Relaxed structures: ZrSnS2Se2

In a sheet of ZrSnS2Se2, every Sn atom was replaced by Ti, Pt or Pb. Each began in the structure of ZrSnS2Se2, and the atoms and the in-plane lattice relaxed within its symmetry.

A sheet of ZrSnS2Se2, relaxed in PBEsol (VASP):
6
Lattice="3.6502 0 0 0 6.5664 0 0 0 16.1878" pbc="T T F"
Se 0 4.343 6.492
S 1.825 1.052 6.601
Zr 0 0.061 7.984
Sn 1.825 3.31 8.159
S 0 2.129 9.53
Se 1.825 5.522 9.693

A sheet of ZrTiS2Se2, relaxed in PBEsol (VASP):
6
Lattice="3.552 0 0 0 6.1589 0 0 0 16.1495" pbc="T T F"
Se 0 4.042 6.491
S 1.776 1.099 6.631
Zr 0 0.027 8.048
Ti 1.776 3.04 8.081
S 0 2.15 9.44
Se 1.776 5.039 9.681

A sheet of ZrPtS2Se2, relaxed in PBEsol (VASP):
6
Lattice="3.6416 0 0 0 6.0018 0 0 0 16.1617" pbc="T T F"
S 1.821 0.997 6.441
Se 0 3.819 6.746
Zr 0 0.313 7.999
Pt 1.821 2.817 8.119
Se 1.821 4.919 9.491
S 0 2.14 9.611

A sheet of ZrPbS2Se2, relaxed in PBEsol (VASP):
6
Lattice="3.6933 0 0 0 6.7069 0 0 0 16.2526" pbc="T T F"
S 1.847 1.081 6.479
Se 0 4.382 6.619
Zr 0 0.096 7.751
Pb 1.847 3.454 8.494
S 0 1.826 9.64
Se 1.847 5.928 9.696

A sheet of ZrPtS2Se2, held on the lattice of ZrSnS2Se2, relaxed in PBEsol (VASP):
6
Lattice="3.6568 0 0 0 6.5501 0 0 0 16.1878" pbc="T T F"
S 1.828 1.155 6.551
Se 0 4.193 6.808
Zr 0 0.329 8.048
Pt 1.828 3.113 8.116
Se 1.828 5.292 9.389
S 0 2.293 9.546
